Relaxed structures: UBiTe

Films of UBiTe with (100) faces were cut to different thicknesses. Each has the bulk's composition, and bare surfaces. Indices refer to the conventional cell of the ordered crystal (P4/nmm). The in-plane lattice was held at the bulk's, and all atoms relaxed.

The (100) surface of UBiTe (P4/nmm), 4.3 Å film, spin-polarized, relaxed in PBEsol:
6
Lattice="4.3475 0 0 0 8.9308 0 0 0 15.1749" pbc="T T F"
Te 0 4.172 5.726
Bi 2.174 8.413 6.609
U 2.174 2.702 7.244
U 0 6.229 7.931
Bi 0 0.517 8.566
Te 2.174 4.759 9.448

The (100) surface of UBiTe (P4/nmm), 6.5 Å film, spin-polarized, relaxed in PBEsol:
9
Lattice="4.3475 0 0 0 8.9308 0 0 0 17.3497" pbc="T T F"
Bi 2.174 8.762 6.311
Te 0 3.335 6.566
U 0 6.388 6.776
Bi 0 0.065 8.675
U 2.174 2.609 8.675
Te 2.174 5.704 8.675
U 0 6.388 10.574
Te 0 3.335 10.784
Bi 2.174 8.762 11.039

The (100) surface of UBiTe (P4/nmm), 8.7 Å film, spin-polarized, relaxed in PBEsol:
12
Lattice="4.3475 0 0 0 8.9308 0 0 0 19.5246" pbc="T T F"
Bi 2.174 8.615 6.297
Te 0 3.264 6.398
U 0 6.219 6.987
U 2.174 2.483 8.431
Bi 0 8.909 8.603
Te 2.174 5.641 8.976
Te 0 3.29 10.549
Bi 2.174 0.022 10.922
U 0 6.448 11.094
U 2.174 2.712 12.537
Te 2.174 5.667 13.126
Bi 0 0.316 13.228
